Tetragonal CaNiSn2Ge from first principles

CaNiSn2Ge was built from SrNiSn2Ge (I4mm) by replacing Sr by Ca.

Structure relaxed by r2SCAN in a DFT program. Relaxed separately: PBEsol.

Computing times, on virtual CPUs of a shared AMD EPYC server
Method | k-points | One run
r2SCAN | 9×9×9 | 63 s on 1 CPU
PBEsol | 9×9×9 | 48 s on 1 CPU
r2SCAN+rVV10 | 9×9×9 | 44 s on 1 CPU
HSE06 | 7×7×7 | 81 s on 4 CPUs
HISS | 7×7×7 | 66 s on 4 CPUs
PBEsol+DMFT (w2dynamics) | 10×10×10 | not given
One run is the wall time to compute the 5-atom cell from scratch, at fixed geometry with those k-points, plus any analysis of its bands, orbitals and charges, which differs between methods. DMFT's k-points and times are for primitive cells, which can have fewer atoms, and one run covers its bands and all the iterations of its loop.

The properties listed below are for a state with no moment on Ni. The plasma energy is the unscreened one, from the bands' slopes on the Fermi surface, which was sampled on a fine grid of its own, and not on the k-mesh. It is not the plasmon's energy, which is shifted by transitions between bands. Among metals that have been measured, Drude fits to optical data mostly come within 10% of such values for simple and noble metals. They are up to about 40% lower for transition metals and their compounds, and lower still for strongly correlated ones. The mean over directions is a root mean square. The resistivity is only the part that phonons cause in a perfect, ordered crystal, by the Boltzmann equation with harmonic phonons and no thermal expansion. In tests, half of 74 compounds measured 1.1 to 2 times r2SCAN's value, or 1.2 to 2.1 times PBEsol's, in part from their defects. A quarter measured more, carbides often several times as much, and a few about a third less than was computed. The mean over directions is the inverse of the mean conductivity, and is near a polycrystal's value.

data_CaNiSn2Ge
_symmetry_space_group_name_H-M 'I4mm'
_symmetry_Int_Tables_number 107
_cell_length_a 4.556
_cell_length_b 4.556
_cell_length_c 10.47
_cell_angle_alpha 90
_cell_angle_beta 90
_cell_angle_gamma 90
loop_
_atom_site_label
_atom_site_fract_x
_atom_site_fract_y
_atom_site_fract_z
Ni1 0 0 0.6445
Ge1 0 0 0.4281
Ca1 0 0 0.9956
Sn1 0 0.5 0.2521

Property | r2SCAN | PBEsol
Formation energy (eV/atom) | −0.386 | −0.447
Volume per atom (Å³) | 21.73 | 21.36
Resistivity from phonons at 300 K (mean over directions), in μΩ cm | 25.4 | 23.6
Drude plasma energy (mean over directions), in eV | 3.95 | 4.06

It has no band gap in r2SCAN. It has none in HSE06 or HISS either. Dynamical mean-field theory (PBEsol+DMFT in w2dynamics; U = 8.5 eV and J = 0.93 eV on Ni d) describes the paramagnet at 600 K. Such results depend on U and J. The paramagnet is a Fermi liquid. It has a mass enhancement of 1.1 and no large unscreened d moment.

At 0 K, r2SCAN finds no imaginary vibration in a supercell of 135 atoms.